Relaxed structures: Cd3HgZnSe5

One point defect at a time was put into Cd3HgZnSe5: Zn vacancy; Cd vacancy (site 2 of 4); Se vacancy (site 6 of 6). The perfect cell has 40 atoms. Its lattice was held, and the atoms relaxed.

A neutral Zn vacancy in Cd3HgZnSe5 (Cm), 40-atom cell, relaxed in r2SCAN:
39
Lattice="-0.001 8.5529 0.0034 -9.4589 2.137 -5.8179 -3.2929 0.005 11.6336" pbc="T T T"
Se -5.756 4.147 -3.293
Se -5.796 8.679 -3.279
Cd -8.224 4.335 -2.269
Cd -8.317 8.501 -2.321
Cd -4.141 8.49 -1.159
Cd -4.171 4.341 -1.145
Se -8.677 2.14 -0.86
Se -8.506 6.425 -0.738
Cd -11.047 6.404 -0.116
Cd -0.113 4.281 -0.045
Se -4.68 2.135 0.235
Se -4.588 6.421 0.376
Se -0.609 6.418 1.449
Se -11.497 8.553 1.425
Hg -7.187 2.134 1.496
Se -0.416 2.13 1.457
Hg -2.977 2.157 2.234
Zn -2.985 6.414 2.201
Se -7.445 4.515 2.432
Se -7.378 8.289 2.412
Cd -9.882 4.256 3.395
Cd -9.763 8.568 3.455
Se -3.341 8.435 3.637
Se -3.322 4.407 3.665
Cd -5.865 4.258 4.528
Cd -5.854 8.581 4.536
Se -10.372 6.416 4.886
Se -10.17 2.136 5.016
Cd -1.733 0.028 5.738
Cd -12.734 10.683 5.775
Se -6.203 6.42 6.046
Se -6.244 2.139 6.153
Zn -8.608 2.133 6.958
Hg -8.704 6.425 6.974
Se -2.272 2.16 7.244
Zn -4.616 2.139 8.041
Hg -4.536 6.42 8.129
Se -4.995 4.145 9.468
Se -4.937 8.693 9.498

A neutral Zn vacancy in Cd3HgZnSe5 (Cm), 40-atom cell, relaxed in PBEsol (doubtful: it relaxed to a cell whose proportions differ from the given one's by over 8%):
39
Lattice="-0.0006 8.4777 0.0056 -9.381 2.1163 -5.7746 -3.2717 0.0078 11.5576" pbc="T T T"
Se -5.714 4.116 -3.258
Se -5.754 8.592 -3.242
Cd -8.257 8.408 -2.291
Cd -8.163 4.315 -2.241
Cd -4.135 4.315 -1.128
Cd -4.112 8.403 -1.139
Se -8.607 2.121 -0.854
Se -8.408 6.369 -0.677
Cd -10.948 6.346 -0.11
Cd -0.106 4.244 -0.048
Se -4.637 2.117 0.237
Se -4.608 6.363 0.397
Se -0.602 6.359 1.446
Se -11.405 8.475 1.423
Hg -7.117 2.118 1.451
Se -0.411 2.113 1.452
Hg -2.949 2.137 2.231
Zn -2.97 6.356 2.18
Se -7.378 4.496 2.397
Se -7.314 8.202 2.379
Cd -9.786 4.216 3.375
Cd -9.674 8.499 3.432
Se -3.295 4.366 3.65
Se -3.319 8.363 3.62
Cd -5.826 4.217 4.49
Cd -5.819 8.509 4.5
Se -10.287 6.362 4.853
Se -10.093 2.118 4.984
Cd -1.721 0.03 5.703
Cd -12.633 10.589 5.746
Se -6.158 6.364 6.004
Se -6.201 2.121 6.109
Zn -8.549 2.114 6.922
Hg -8.638 6.369 6.926
Se -2.249 2.144 7.201
Zn -4.584 2.12 7.991
Hg -4.506 6.368 8.07
Se -4.962 4.118 9.411
Se -4.908 8.61 9.447

A neutral Cd vacancy (site 2 of 4) in Cd3HgZnSe5 (Cm), 40-atom cell, relaxed in r2SCAN:
39
Lattice="-0.001 8.5529 0.0034 -9.4589 2.137 -5.8179 -3.2929 0.005 11.6336" pbc="T T T"
Se -9.764 4.504 -4.572
Se -5.703 4.183 -3.319
Se -5.804 8.649 -3.321
Cd -8.361 8.54 -2.487
Cd -8.221 4.315 -2.443
Cd -4.071 4.274 -1.2
Cd -4.155 8.529 -1.221
Se -8.727 2.161 -0.965
Se -8.528 6.424 -0.815
Cd -0.034 0.007 0.06
Se -4.575 2.128 0.281
Se -4.593 6.401 0.366
Zn -6.968 6.408 1.123
Hg -7.104 2.14 1.15
Se -0.63 6.333 1.35
Hg -2.693 2.159 2.224
Zn -2.896 6.421 2.234
Se -7.482 4.412 2.54
Se -7.435 8.412 2.543
Cd -10.002 4.346 3.512
Cd -9.909 8.475 3.569
Se -3.31 8.47 3.616
Se -3.288 4.4 3.667
Cd -5.784 4.262 4.604
Cd -5.768 8.58 4.622
Se -10.196 2.139 5.035
Se -10.681 6.408 4.997
Cd -1.64 4.283 5.775
Cd -1.76 8.57 5.773
Se -6.19 6.418 6.105
Se -6.238 2.143 6.189
Hg -8.769 6.421 6.75
Zn -8.633 2.135 6.964
Se -2.281 2.148 7.264
Se -2.081 6.425 7.278
Zn -4.637 2.17 8.116
Hg -4.589 6.269 8.296
Se -4.936 8.655 9.511
Se -4.852 4.074 9.654

A neutral Cd vacancy (site 2 of 4) in Cd3HgZnSe5 (Cm), 40-atom cell, relaxed in PBEsol (doubtful: it relaxed to a cell whose proportions differ from the given one's by over 8%):
39
Lattice="-0.0006 8.4777 0.0056 -9.381 2.1163 -5.7746 -3.2717 0.0078 11.5576" pbc="T T T"
Se -9.679 4.499 -4.57
Se -5.656 4.148 -3.291
Se -5.758 8.567 -3.289
Cd -8.301 8.465 -2.469
Cd -8.167 4.276 -2.442
Cd -4.021 4.238 -1.199
Cd -4.116 8.455 -1.209
Se -8.657 2.143 -0.961
Se -8.464 6.364 -0.813
Cd -0.04 0.011 0.084
Se -4.538 2.114 0.28
Se -4.551 6.343 0.364
Hg -7.048 2.122 1.14
Zn -6.915 6.351 1.118
Se -0.609 6.243 1.316
Hg -2.668 2.147 2.204
Zn -2.859 6.367 2.219
Se -7.427 4.369 2.532
Se -7.383 8.343 2.535
Cd -9.923 4.312 3.505
Se -3.261 4.358 3.645
Cd -9.838 8.382 3.564
Se -3.276 8.404 3.592
Cd -5.737 4.226 4.577
Cd -5.718 8.505 4.592
Se -10.128 2.115 5.007
Se -10.641 6.343 4.989
Cd -1.63 4.242 5.741
Cd -1.745 8.496 5.74
Se -6.156 6.363 6.068
Se -6.185 2.125 6.153
Hg -8.719 6.368 6.721
Zn -8.567 2.117 6.916
Se -2.261 2.128 7.225
Se -2.068 6.367 7.236
Zn -4.603 2.162 8.08
Hg -4.561 6.219 8.223
Se -4.896 8.576 9.462
Se -4.785 4.052 9.625

A neutral Se vacancy (site 6 of 6) in Cd3HgZnSe5 (Cm), 40-atom cell, relaxed in r2SCAN:
39
Lattice="-0.001 8.5529 0.0034 -9.4589 2.137 -5.8179 -3.2929 0.005 11.6336" pbc="T T T"
Se -9.862 4.293 -4.386
Se -5.638 4.327 -3.408
Se -5.755 8.631 -3.361
Cd -8.089 4.352 -2.38
Cd -8.244 8.544 -2.411
Cd -4.102 4.284 -1.238
Cd -4.159 8.578 -1.234
Se -8.716 2.172 -0.935
Se -8.536 6.442 -0.757
Cd -11.096 6.452 0.054
Se -4.577 2.157 0.281
Se -4.599 6.423 0.358
Hg -7.088 2.063 1.173
Zn -6.943 6.426 1.158
Se -0.661 6.428 1.473
Hg -2.895 2.053 2.347
Zn -3.024 6.415 2.269
Se -7.474 4.399 2.547
Se -7.471 8.375 2.635
Cd -9.994 4.325 3.531
Cd -10.037 8.526 3.5
Se -3.279 4.388 3.729
Se -3.465 8.368 3.77
Cd -5.736 3.853 4.409
Cd -5.934 8.399 4.839
Se -10.21 2.142 5.046
Se -10.171 6.44 5.108
Cd -1.745 8.545 5.822
Se -6.265 2.091 6.264
Hg -7.831 6.55 6.682
Zn -8.692 2.186 7.048
Se -2.266 2.153 7.306
Se -2.343 6.434 7.297
Hg -5.142 6.532 7.501
Zn -4.607 2.188 8.201
Se -4.934 4.32 9.383
Se -4.969 8.639 9.433
Cd -3.356 4.338 11.55
Cd -3.345 8.536 11.552

A neutral Se vacancy (site 6 of 6) in Cd3HgZnSe5 (Cm), 40-atom cell, relaxed in PBEsol (doubtful: it relaxed to a cell whose proportions differ from the given one's by over 8%):
39
Lattice="-0.0006 8.4777 0.0056 -9.381 2.1163 -5.7746 -3.2717 0.0078 11.5576" pbc="T T T"
Se -5.586 4.312 -3.397
Se -5.705 8.561 -3.338
Cd -8.031 4.322 -2.372
Cd -8.181 8.474 -2.39
Cd -4.068 4.25 -1.231
Cd -4.122 8.505 -1.222
Se -8.626 2.158 -0.922
Se -8.468 6.389 -0.752
Cd -11.006 6.397 0.057
Se -4.54 2.141 0.274
Se -4.559 6.369 0.35
Hg -7.026 2.031 1.194
Zn -6.888 6.378 1.16
Se -0.416 2.141 1.418
Se -0.652 6.377 1.462
Hg -2.895 2.027 2.347
Zn -3.002 6.369 2.262
Se -7.421 4.354 2.527
Se -7.388 8.296 2.657
Cd -9.918 4.288 3.505
Cd -9.943 8.447 3.468
Se -3.248 4.345 3.703
Se -3.467 8.292 3.761
Cd -5.69 3.8 4.37
Cd -5.908 8.197 4.921
Se -10.131 2.122 5.008
Se -10.099 6.383 5.077
Cd -1.724 8.471 5.761
Se -6.214 2.055 6.215
Hg -7.808 6.507 6.674
Zn -8.609 2.181 6.983
Se -2.246 2.133 7.248
Se -2.32 6.386 7.245
Hg -5.09 6.5 7.479
Zn -4.578 2.185 8.125
Se -4.901 4.313 9.303
Se -4.93 8.574 9.371
Cd -3.338 4.31 11.468
Cd -3.316 8.47 11.478
